Crystal record: Ca3SnCl8 (P3m1)

Ca3SnCl8 was derived from Pb3SnI8 (P3m1; itself made from PbI2 by substitution) by replacing Pb by Ca, then replacing I by Cl.

How was it computed?
Structure relaxed by rev-vdW-DF2 in the program VASP. Also run on that structure: the hybrid HSE06@PBE (GPAW).

Computing times, on virtual CPUs of a shared server
Method | k-points | One run
rev-vdW-DF2 (VASP) | 8×8×1 | not given
HSE06@PBE (GPAW) | 5×5×1 | 2.5 min on 4 CPUs
One run is the wall time to compute the 12-atom cell from scratch, at fixed geometry with those k-points, plus any analysis of its bands, orbitals and charges, which differs between methods.

The HSE06@PBE k-mesh misses a band edge, which was reached by a step of 0.08 eV along the rev-vdW-DF2 bands.

Where are the atoms?
The crystal is trigonal (P3m1). Its primitive cell in POSCAR format:
Ca3SnCl8
1.0
-2.0576 3.5639 0
-2.0576 -3.5639 0
0 0 22.8994
Sn Cl Ca
1 8 3
Direct
0.3333 0.6667 0.7498
0.3333 0.6667 0.1887
0 0 0.819
0 0 0.0639
0.6667 0.3333 0.9428
0.6667 0.3333 0.6804
0 0 0.3099
0.3333 0.6667 0.4369
0 0 0.558
0.3333 0.6667 0.0036
0.6667 0.3333 0.2493
0.6667 0.3333 0.4977

Ca has 6 Cl at 2.75 Å; Sn has 6 Cl at 2.86 Å.

What is known of its stability?
At 0 K, local-orbital LDA in the program SIESTA finds no imaginary vibration at the zone centre.

What does the calculation predict?
Property | rev-vdW-DF2 | HSE06@PBE
Band gap (eV) | 2.54 | 3.44
Formation energy (eV/atom) | −2.217 | n/a
Volume per atom (Å³) | 27.99 | n/a
Harmonic-mean electron mass (m_e) | 0.619 | n/a
Harmonic-mean hole mass (m_e) | 4.18 | n/a

In rev-vdW-DF2 the gap is indirect; the valence edge is mainly Cl p and Sn s; the conduction edge is mainly Sn p. Local-orbital LDA in the program SIESTA disagrees on the volume per atom, giving 25.85 Å³.